Crystal record: Ba2AgP (R-3m)

The starting structure is a calculated one from the Alexandria database (agm003166566).

The geometry is from r2SCAN (VASP, 520 eV cutoff) under symmetry constraints. Single-point runs followed with the hybrid HSE06 (VASP).

Computing times, on virtual CPUs of a shared Intel Xeon server
Method | k-points | One run
r2SCAN (VASP) | 8×8×8 | not given
rSCAN (GPAW) | 8×8×8 | 12 min on 2 CPUs
B1WC (VASP) | 4×4×4 | not given
HSE06 (VASP) | 4×4×4 | not given
One run is the wall time to compute the 4-atom cell from scratch, at fixed geometry with those k-points, plus any analysis of its bands, orbitals and charges, which differs between methods.

The formation energy's elemental references include orthorhombic P. A mobility here is the drift mobility that phonons alone allow, with no impurities, defects or alloy disorder; a Hall mobility can be 0.6 to 2 times that. It is from the Boltzmann equation at the r2SCAN geometry, with bands fitted to a separate HSE06 run and spin–orbit coupling added. The phonons and couplings are PBEsol's, as the program for them takes no meta-GGA. The phonons are adjusted to match the speeds of sound and zone-centre vibrations of r2SCAN (VASP), and PBEsol's permittivity is lowered by a rule tuned to measured ones. In tests with r2SCAN the mobility was 0.7 to 1.2 times the highest measured one for the purest crystals (Si, Ge, GaAs and InP). Across 33 crystals this ratio was typically 1.3, as it was with PBEsol, and between 0.8 and 5 in four cases out of five. A change of under about 10% can be numerical.

The crystal is trigonal (R-3m). Its primitive cell in extended XYZ format, in Å:
4
Lattice="-4.7107 0 0 2.3553 -4.0796 0 2.3553 1.3599 8.0422" pbc="T T T"
P 2.355 -1.36 4.021
Ag 0 0 0
Ba 0 0 5.7
Ba 0 -2.72 2.342

Property | Method and value
Band gap (eV) | r2SCAN gives 0.91, HSE06 gives 1.19
Formation energy (eV/atom) | r2SCAN gives −0.785
Volume per atom (Å³) | r2SCAN gives 38.64
Electron mobility at 300 K (mean over directions), in cm²/(V s) | r2SCAN gives 131

In r2SCAN the gap is indirect. HLE16 in the program VASP disagrees on the band gap, giving 1.49 eV. PBEsol in the program Quantum ESPRESSO disagrees on the band gap, giving 0.61 eV.

At 0 K, r2SCAN finds no imaginary vibration at the zone centre.